Trigonal CaCd2Zn2Te5 from first principles

CaCd2Zn2Te5 was derived from MgCd2Zn2Te5 (R3m; itself made from CdTe by substitution) by replacing Mg by Ca.

Method
Structure relaxed by HSE06 in our DFT code. Also run on that structure: G0W0@r2SCAN (VASP). Relaxed separately: r2SCAN (our DFT code).

Computing times, on virtual CPUs of a shared AMD EPYC server
Method | k-points | One run
HSE06 (our DFT code) | 4×4×4 | 2.7 min on 4 CPUs
r2SCAN (our DFT code) | 7×7×7 | 4 min on 1 CPU
G0W0@r2SCAN (VASP) | 3×3×3 | not given
evGW0@r2SCAN (VASP) | 2×2×2 | not given
One run is the wall time to compute the 10-atom cell from scratch, at fixed geometry with those k-points, plus any analysis of its bands, orbitals and charges, which differs between methods. Semilocal runs correct the energies, forces and stresses of HSE06 (our DFT code) for a coarse k-mesh, and a single run's time leaves them out.

The G0W0@r2SCAN gap is rough, as its basis and k-mesh aren't fully converged. Spin-orbit coupling is left out of the properties listed below, though the crystal holds Te. The HSE06 k-mesh is coarse, which can put its gap about 0.05 eV off.

Structure
The crystal is trigonal (R3m). Its primitive cell in POSCAR format:
CaCd2Zn2Te5
1.0
2.2761 3.9424 0
-2.2761 3.9424 0
0 -2.6282 19.1204
Ca Zn Cd Te
1 2 2 5
Direct
0.5989 0.5989 0.7967
0.0029 0.0029 0.0088
0.1969 0.1969 0.5908
0.7998 0.7998 0.3993
0.3993 0.3993 0.1979
0.9564 0.9564 0.8693
0.5446 0.5446 0.6339
0.1507 0.1507 0.4521
0.7505 0.7505 0.2514
0.3499 0.3499 0.0497

Stability
At 0 K, HSE06 finds no imaginary vibration at the zone centre, though the machine-learned potential PET-OMat-S finds it unstable against strain.

Properties
Property | HSE06 | G0W0@r2SCAN | r2SCAN
Band gap (eV) | 1.57 | 1.78 | 1.17
Formation energy (eV/atom) | −0.756 | n/a | −0.728
Volume per atom (Å³) | 34.31 | n/a | 34.03
Harmonic-mean electron mass (m_e) | n/a | n/a | 0.122
Harmonic-mean hole mass (m_e) | n/a | n/a | 0.42
Highest TO phonon at Γ (cm⁻¹) | 230 | n/a | 232

The self-consistent evGW0@r2SCAN in the program VASP gives a band gap of 1.87 eV. PBEsol in our DFT code disagrees on the band gap, giving 0.68 eV.